Relaxed structures: CdH2O2

In a sheet of CdH2O2, every Cd atom was replaced by Ca, Ni or Zn. Each began in the structure of CdH2O2, and the atoms and the in-plane lattice relaxed within its symmetry.

A sheet of CdH2O2, relaxed in LDA+U (SIESTA):
5
Lattice="1.7336 -3.0027 0 1.7336 3.0027 0 0 0 17.3448" pbc="T T F"
H 1.734 1.001 6.61
O 1.734 1.001 7.593
Cd 0 0 8.672
O 1.734 -1.001 9.752
H 1.734 -1.001 10.735

A sheet of CaH2O2, relaxed in r2SCAN (VASP):
5
Lattice="1.798 -3.1142 0 1.798 3.1142 0 0 0 17.178" pbc="T T F"
H 1.798 1.038 6.488
O 1.798 1.038 7.45
Ca 0 0 8.589
O 1.798 -1.038 9.728
H 1.798 -1.038 10.69

A sheet of CaH2O2, relaxed in LDA+U (SIESTA):
5
Lattice="1.7616 -3.0512 0 1.7616 3.0512 0 0 0 17.178" pbc="T T F"
H 1.762 1.017 6.496
O 1.762 1.017 7.477
Ca 0 0 8.589
O 1.762 -1.017 9.701
H 1.762 -1.017 10.682

A sheet of NiH2O2, spin-polarized, relaxed in r2SCAN (VASP):
5
Lattice="1.5514 -2.6872 0 1.5514 2.6872 0 0 0 16.807" pbc="T T F"
H 1.551 0.896 6.433
O 1.551 0.896 7.395
Ni 0 0 8.403
O 1.551 -0.896 9.412
H 1.551 -0.896 10.374

A sheet of NiH2O2, spin-polarized, relaxed in PBEsol (VASP):
5
Lattice="1.5448 -2.6757 0 1.5448 2.6757 0 0 0 16.807" pbc="T T F"
H 1.545 0.892 6.442
O 1.545 0.892 7.415
Ni 0 0 8.403
O 1.545 -0.892 9.392
H 1.545 -0.892 10.365

A sheet of NiH2O2, spin-polarized, relaxed in LDA+U (SIESTA):
5
Lattice="1.524 -2.6397 0 1.524 2.6397 0 0 0 16.807" pbc="T T F"
H 1.524 0.88 6.428
O 1.524 0.88 7.405
Ni 0 0 8.403
O 1.524 -0.88 9.402
H 1.524 -0.88 10.379

A sheet of ZnH2O2, relaxed in r2SCAN (VASP):
5
Lattice="1.5883 -2.751 0 1.5883 2.751 0 0 0 16.8153" pbc="T T F"
H 1.588 0.917 6.415
O 1.588 0.917 7.376
Zn 0 0 8.408
O 1.588 -0.917 9.439
H 1.588 -0.917 10.401

A sheet of ZnH2O2, relaxed in LDA+U (SIESTA):
5
Lattice="1.5618 -2.705 0 1.5618 2.705 0 0 0 16.8153" pbc="T T F"
H 1.562 0.902 6.412
O 1.562 0.902 7.392
Zn 0 0 8.408
O 1.562 -0.902 9.423
H 1.562 -0.902 10.404

A sheet of CaH2O2, held on the lattice of CdH2O2, relaxed in r2SCAN (VASP):
5
Lattice="1.7602 -3.0488 0 1.7602 3.0488 0 0 0 17.3448" pbc="T T F"
H 1.76 1.016 6.543
O 1.76 1.016 7.504
Ca 0 0 8.672
O 1.76 -1.016 9.841
H 1.76 -1.016 10.802

A sheet of CaH2O2, held on the lattice of CdH2O2, relaxed in PBEsol (VASP):
5
Lattice="1.7583 -3.0454 0 1.7583 3.0454 0 0 0 17.3448" pbc="T T F"
H 1.758 1.015 6.55
O 1.758 1.015 7.52
Ca 0 0 8.672
O 1.758 -1.015 9.825
H 1.758 -1.015 10.795

A sheet of CaH2O2, held on the lattice of CdH2O2, relaxed in LDA+U (SIESTA):
5
Lattice="1.7335 -3.0026 0 1.7335 3.0026 0 0 0 17.3448" pbc="T T F"
H 1.734 1.001 6.557
O 1.734 1.001 7.537
Ca 0 0 8.672
O 1.734 -1.001 9.808
H 1.734 -1.001 10.788
